Relaxed structures: Ga7P6As

In Ga7P6As, one P atom in 12 (site 1 of 6) was replaced by Se or Sb. All runs used one cell of 28 atoms, in which the atoms and the lattice relaxed.

Ga7P6As (Cm), relaxed in r2SCAN (our DFT code):
{"group": "Cm", "cell": {"a": 12.852, "b": 3.878, "c": 11.622, "beta": 95.75}, "sites": [["As", "2a", 0.4638, 0, 0.1074], ["Ga", "2a", 0.0011, 0, 0.9938], ["Ga", "2a", 0.073, 0.5, 0.2916], ["Ga", "2a", 0.1436, 0, 0.5734], ["Ga", "2a", 0.2157, 0.5, 0.8567], ["Ga", "2a", 0.2805, 0, 0.1437], ["Ga", "2a", 0.3571, 0.5, 0.4289], ["Ga", "2a", 0.4289, 0, 0.712], ["P", "2a", 0.0359, 0, 0.3964], ["P", "2a", 0.1079, 0.5, 0.6794], ["P", "2a", 0.1793, 0, 0.9625], ["P", "2a", 0.2489, 0.5, 0.2517], ["P", "2a", 0.3211, 0, 0.5349], ["P", "2a", 0.3929, 0.5, 0.8177]]}

Ga7P6As (started in Cm), relaxed in PBEsol (our DFT code) (doubtful: it relaxed to a cell whose proportions differ from the given one's by over 8%):
28
Lattice="-6.4113 1.9356 -0.0018 -0.0007 7.74 -0.0006 1.163 -3.8693 -11.5342" pbc="T T T"
Ga 1.141 0.001 -11.46
Ga 1.141 3.871 -11.46
P -1.181 0.001 -11.101
P -1.181 3.871 -11.101
Ga -1.772 -1.934 -9.883
Ga -1.772 1.936 -9.883
P -4.087 1.936 -9.431
P -4.088 5.806 -9.431
Ga -4.673 0.001 -8.212
Ga -4.673 3.871 -8.213
P -0.594 -1.934 -7.837
P -0.594 1.936 -7.838
Ga -1.175 0.001 -6.616
Ga -1.176 3.871 -6.616
P -3.495 0 -6.169
P -3.496 3.87 -6.17
Ga -4.081 1.936 -4.948
Ga -4.081 5.806 -4.949
P 0.001 0 -4.574
P 0.001 3.87 -4.575
Ga -0.598 1.936 -3.367
Ga -0.598 5.806 -3.367
P -2.9 1.935 -2.904
P -2.9 5.805 -2.905
Ga -3.427 3.87 -1.659
Ga -3.427 7.74 -1.659
As -5.823 3.871 -1.242
As -5.823 7.741 -1.242

Ga7P6As (started in Cm), relaxed in optPBE-vdW (VASP):
28
Lattice="-6.5145 1.9664 -0.0016 -0.0009 7.8625 -0.0005 1.1822 -3.9307 -11.7216" pbc="T T T"
Ga 1.159 0.001 -11.642
Ga 1.159 3.932 -11.643
P -1.199 0 -11.28
P -1.2 3.932 -11.28
Ga -1.801 -1.965 -10.043
Ga -1.801 1.966 -10.043
P -4.154 1.966 -9.582
P -4.154 5.897 -9.582
Ga -4.749 0.001 -8.344
Ga -4.749 3.932 -8.345
P -0.604 -1.965 -7.965
P -0.604 1.966 -7.965
Ga -1.194 0.001 -6.724
Ga -1.195 3.932 -6.724
P -3.552 0 -6.27
P -3.552 3.932 -6.27
Ga -4.146 1.966 -5.03
Ga -4.147 5.898 -5.03
P 0.001 0.001 -4.651
P 0.001 3.932 -4.651
Ga -0.608 1.967 -3.424
Ga -0.608 5.898 -3.425
P -2.945 1.966 -2.953
P -2.945 5.897 -2.953
Ga -3.479 3.932 -1.686
Ga -3.479 7.863 -1.686
As -5.916 3.932 -1.261
As -5.917 7.863 -1.261

Se substituting for P (site 1 of 6) in Ga7P6As (Cm), 1 in 12, relaxed in r2SCAN (our DFT code):
28
Lattice="-6.4389 1.9484 -0.0073 0.0098 7.8262 0.0209 1.1437 -3.9427 -11.6232" pbc="T T T"
Ga 1.13 -0.029 -11.547
Ga 1.13 3.881 -11.547
P -1.205 -0.017 -11.193
P -1.202 3.866 -11.196
Ga -1.872 -1.994 -10.12
Ga -1.793 1.925 -9.964
P -4.119 1.945 -9.51
P -4.134 5.828 -9.497
Ga -4.542 -0.023 -8.308
Ga -4.685 3.878 -8.259
Se -0.615 -1.975 -7.905
P -0.598 1.937 -7.908
Ga -1.213 0.114 -6.58
Ga -1.21 3.757 -6.575
P -3.531 -0.01 -6.191
P -3.53 3.887 -6.197
Ga -4.114 1.944 -4.961
Ga -4.095 5.843 -4.965
P -0.015 -0.002 -4.572
P 0.003 3.895 -4.575
Ga -0.607 1.949 -3.361
Ga -0.604 5.854 -3.369
P -2.919 1.949 -2.916
P -2.916 5.857 -2.916
Ga -3.443 3.904 -1.673
Ga -3.443 7.812 -1.676
As -5.845 3.908 -1.233
As -5.847 7.816 -1.239

Se substituting for P (site 1 of 6) in Ga7P6As (Cm), 1 in 12, relaxed in PBEsol (our DFT code) (doubtful: it relaxed to a cell whose proportions differ from the given one's by over 8%):
28
Lattice="-6.4412 1.9488 -0.0168 0.0032 7.8059 0.0001 1.1394 -3.9027 -11.5754" pbc="T T T"
Ga 1.122 0.001 -11.508
Ga 1.115 3.904 -11.516
P -1.21 0.014 -11.16
P -1.213 3.886 -11.172
Ga -1.883 -1.954 -10.08
Ga -1.805 1.951 -9.94
P -4.125 1.966 -9.489
P -4.149 5.839 -9.483
Ga -4.556 0.007 -8.279
Ga -4.695 3.895 -8.242
Se -0.622 -1.95 -7.878
P -0.602 1.949 -7.895
Ga -1.222 0.133 -6.564
Ga -1.218 3.772 -6.567
P -3.534 0.006 -6.17
P -3.536 3.893 -6.187
Ga -4.12 1.958 -4.95
Ga -4.103 5.845 -4.965
P -0.016 0.005 -4.563
P 0 3.895 -4.571
Ga -0.612 1.954 -3.36
Ga -0.614 5.85 -3.375
P -2.919 1.951 -2.915
P -2.921 5.85 -2.924
Ga -3.445 3.903 -1.681
Ga -3.45 7.803 -1.692
As -5.853 7.803 -1.261
As -5.846 3.902 -1.247

Se substituting for P (site 1 of 6) in Ga7P6As (Cm), 1 in 12, relaxed in optPBE-vdW (VASP):
28
Lattice="-6.5724 1.9833 -0.0074 0.0026 7.9415 -0.013 1.1863 -3.9511 -11.7883" pbc="T T T"
Ga 1.169 0.017 -11.728
Ga 1.158 3.995 -11.741
P -1.208 0.034 -11.369
P -1.212 3.971 -11.387
Ga -1.901 -1.969 -10.269
Ga -1.825 2.007 -10.123
P -4.184 2.014 -9.662
P -4.207 5.95 -9.664
Ga -4.629 0.021 -8.427
Ga -4.772 3.972 -8.387
Se -0.611 -1.971 -8.026
P -0.597 1.994 -8.037
Ga -1.236 0.14 -6.683
Ga -1.232 3.862 -6.696
P -3.591 0.015 -6.277
P -3.595 3.968 -6.298
Ga -4.181 5.954 -5.058
Ga -4.206 2.002 -5.039
P 0.007 3.971 -4.662
P -0.011 0.011 -4.647
Ga -0.622 1.997 -3.424
Ga -0.63 5.96 -3.448
P -2.972 1.989 -2.97
P -2.974 5.957 -2.984
Ga -3.511 3.979 -1.716
Ga -3.518 7.943 -1.731
As -5.959 3.969 -1.267
As -5.97 7.938 -1.286

Sb substituting for P (site 1 of 6) in Ga7P6As (Cm), 1 in 12, relaxed in r2SCAN (our DFT code):
28
Lattice="-6.4805 1.9563 -0.0018 -0.0001 7.8247 -0.0002 1.1752 -3.9121 -11.6592" pbc="T T T"
Ga 1.161 0.005 -11.58
Ga 1.144 3.908 -11.605
P -1.192 0.026 -11.27
P -1.191 3.884 -11.303
Ga -1.852 -1.974 -10.182
Ga -1.77 1.973 -10.005
P -4.088 1.983 -9.553
P -4.126 5.842 -9.58
Ga -4.527 0.002 -8.34
Ga -4.71 3.909 -8.295
Sb -0.591 -1.954 -7.933
P -0.594 1.957 -7.916
Ga -1.204 0.127 -6.564
Ga -1.233 3.789 -6.587
P -3.528 0.028 -6.197
P -3.571 3.884 -6.214
Ga -4.172 1.961 -4.969
Ga -4.138 5.864 -5.02
P -0.003 3.886 -4.574
P -0.013 0.026 -4.537
Ga -0.622 5.859 -3.393
Ga -0.606 1.966 -3.323
P -2.948 5.863 -2.974
P -2.941 1.961 -2.928
Ga -3.471 3.932 -1.702
Ga -3.485 7.805 -1.722
As -5.891 7.818 -1.26
As -5.872 3.919 -1.215

Sb substituting for P (site 1 of 6) in Ga7P6As (Cm), 1 in 12, relaxed in PBEsol (our DFT code) (doubtful: it relaxed to a cell whose proportions differ from the given one's by over 8%):
28
Lattice="-6.4649 1.9521 -0.0023 -0.0003 7.8077 -0.0003 1.1716 -3.9035 -11.6284" pbc="T T T"
Ga 1.14 3.9 -11.571
Ga 1.156 0.006 -11.544
P -1.19 3.874 -11.274
P -1.191 0.028 -11.239
Ga -1.851 -1.97 -10.161
Ga -1.767 1.97 -9.979
P -4.118 5.828 -9.551
P -4.079 1.98 -9.525
Ga -4.513 0.002 -8.317
Ga -4.7 3.901 -8.271
Sb -0.59 -1.949 -7.915
P -0.593 1.953 -7.898
Ga -1.232 3.78 -6.571
Ga -1.201 0.129 -6.547
P -3.52 0.029 -6.179
P -3.563 3.875 -6.197
Ga -4.163 1.957 -4.955
Ga -4.129 5.852 -5.011
P -0.002 3.877 -4.564
P -0.014 0.026 -4.524
Ga -0.622 5.845 -3.388
Ga -0.604 1.963 -3.314
P -2.942 5.851 -2.97
P -2.934 1.957 -2.92
Ga -3.46 3.925 -1.699
Ga -3.475 7.787 -1.721
As -5.878 7.801 -1.258
As -5.855 3.911 -1.21

Sb substituting for P (site 1 of 6) in Ga7P6As (Cm), 1 in 12, relaxed in optPBE-vdW (VASP):
28
Lattice="-6.5724 1.9844 -0.0021 -0.0006 7.9356 -0.0002 1.1916 -3.9675 -11.8223" pbc="T T T"
Ga 1.158 3.964 -11.761
Ga 1.176 0.004 -11.737
P -1.21 3.94 -11.46
P -1.21 0.027 -11.426
Ga -1.881 -2.002 -10.325
Ga -1.799 2.003 -10.145
P -4.147 2.01 -9.682
P -4.185 5.924 -9.71
Ga -4.592 0.001 -8.453
Ga -4.778 3.963 -8.407
Sb -0.6 -1.981 -8.046
P -0.604 1.985 -8.027
Ga -1.222 0.129 -6.659
Ga -1.25 3.844 -6.682
P -3.578 0.03 -6.282
P -3.621 3.939 -6.299
Ga -4.198 5.947 -5.091
Ga -4.233 1.989 -5.04
P -0.014 0.027 -4.605
P -0.004 3.94 -4.642
Ga -0.615 1.994 -3.374
Ga -0.634 5.943 -3.447
P -2.981 1.989 -2.972
P -2.989 5.947 -3.018
Ga -3.513 3.988 -1.727
Ga -3.53 7.917 -1.748
As -5.975 7.93 -1.279
As -5.953 3.974 -1.232
